Relaxed structures: Ba2CaMoO6

One point defect at a time was put into Ba2CaMoO6: Ba vacancy; Mo vacancy. The perfect cell has 40 atoms. Its lattice was held, and the atoms relaxed.

A neutral Ba vacancy in Ba2CaMoO6 (I4/m), 40-atom cell, spin-polarized, relaxed in PBE:
{"group": "I-4", "cell": {"a": 8.418, "c": 17.003}, "sites": [["Ba", "2a", 0, 0, 0], ["Ba", "2c", 0, 0.5, 0.25], ["Ba", "2d", 0, 0.5, 0.75], ["Ba", "4e", 0, 0, 0.2426], ["Ba", "4f", 0, 0.5, 0.0027], ["Ca", "8g", 0.2424, 0.2446, 0.6228], ["Mo", "8g", 0.2474, 0.7508, 0.6241], ["O", "8g", 0.015, 0.7342, 0.1281], ["O", "8g", 0.0156, 0.2216, 0.8731], ["O", "8g", 0.0277, 0.7145, 0.6246], ["O", "8g", 0.0285, 0.2421, 0.3677], ["O", "8g", 0.2353, 0.247, 0.7599], ["O", "8g", 0.2354, 0.7599, 0.0134]]}

A neutral Mo vacancy in Ba2CaMoO6 (I4/m), 40-atom cell, spin-polarized, relaxed in PBE:
{"group": "I4/m", "cell": {"a": 8.418, "c": 17.003}, "sites": [["Ba", "16i", 0.239, 0.2406, 0.1233], ["Ca", "4c", 0, 0.5, 0], ["Ca", "4e", 0, 0, 0.2579], ["Mo", "2b", 0, 0, 0.5], ["Mo", "4d", 0, 0.5, 0.25], ["O", "4e", 0, 0, 0.1262], ["O", "4e", 0, 0, 0.3877], ["O", "8g", 0, 0.5, 0.1356], ["O", "8h", 0.0182, 0.7718, 0], ["O", "8h", 0.0217, 0.7702, 0.5], ["O", "16i", 0.0384, 0.2734, 0.2508]]}
